Computed properties of NiGaSn (F-43m)

The starting structure is a calculated one from the Open Quantum Materials Database.

r2SCAN: meta-GGA DFT (our DFT code), gave the structure
PBEsol: plane-wave DFT (our DFT code), relaxed for itself

Computing times, on virtual CPUs of a shared AMD EPYC server
Method | k-points | One run
r2SCAN (our DFT code) | 11×11×11 | 25 s on 1 CPU
PBEsol (our DFT code) | 11×11×11 | 12 s on 1 CPU
r2SCAN+rVV10 (our DFT code) | 11×11×11 | 13 s on 1 CPU
HSE06 (our DFT code) | 9×9×9 | 29 s on 4 CPUs
RPA@r2SCAN (VASP) | n/a | not given
PBEsol+DMFT (w2dynamics) | 18×18×18 | not given
One run is the wall time to compute the 3-atom cell from scratch, at fixed geometry with those k-points, plus any analysis of its bands, orbitals and charges, which differs between methods. The RPA's time for a cell covers about twenty starts of its program, on the primitive cell and several k-meshes, which count as one run. DMFT's k-points and times are for primitive cells, which can have fewer atoms, and one run covers its bands and all the iterations of its loop.

The properties listed below are for a state with no moment on Ni. The plasma energy is the unscreened one, from the bands' slopes on the Fermi surface, which was sampled on a fine grid of its own, and not on the k-mesh. It is not the plasmon's energy, which is shifted by transitions between bands. Among metals that have been measured, Drude fits to optical data mostly come within 10% of such values for simple and noble metals. They are up to about 40% lower for transition metals and their compounds, and lower still for strongly correlated ones. The resistivity is only the part that phonons cause in a perfect, ordered crystal, by the Boltzmann equation with harmonic phonons and no thermal expansion. ABINIT's is scaled to our DFT code's PBEsol plasma energy. In tests, half of 74 compounds measured 1.1 to 2 times r2SCAN's value, or 1.2 to 2.1 times PBEsol's, in part from their defects. A quarter measured more, carbides often several times as much, and a few about a third less than was computed.

{"space_group": "F-43m (No. 216)", "abc_angstrom": [5.91, 5.91, 5.91], "angles": [90, 90, 90], "sites": [["Ni", "4a", 0, 0, 0], ["Ga", "4c", 0.25, 0.25, 0.25], ["Sn", "4d", 0.25, 0.25, 0.75]]}

Method | Formation energy (eV/atom) | Volume per atom (Å³) | Resistivity from phonons at 300 K (mean over directions), in μΩ cm | Drude plasma energy (mean over directions), in eV
r2SCAN | −0.240 | 17.20 | 7.1 | 7.34
PBEsol | −0.298 | 17.06 | 7.4 | 7.19

It has no band gap in r2SCAN, and the states at the Fermi level are mainly Sn p, Ni d and Ga p. It has none in HSE06 either. Dynamical mean-field theory (PBEsol+DMFT in w2dynamics; U = 8.5 eV and J = 0.93 eV on Ni d) describes the paramagnet at 600 K. Such results depend on U and J. The paramagnet is a Fermi liquid. It has a mass enhancement of 1.1 and no large unscreened d moment.

At 0 K, r2SCAN finds no imaginary vibration in a supercell of 192 atoms. The RPA's numerical error is about 5 meV per atom in a crystal with a clear gap and 15 in one without, or at times three times that, so it doesn't resolve smaller differences. Its formation energies count from magnetic elements whose own energies can be 0.1 to 0.2 eV per atom off. In RPA@r2SCAN (VASP), at the r2SCAN geometry, this crystal's formation energy from the elements is −0.283 eV/atom.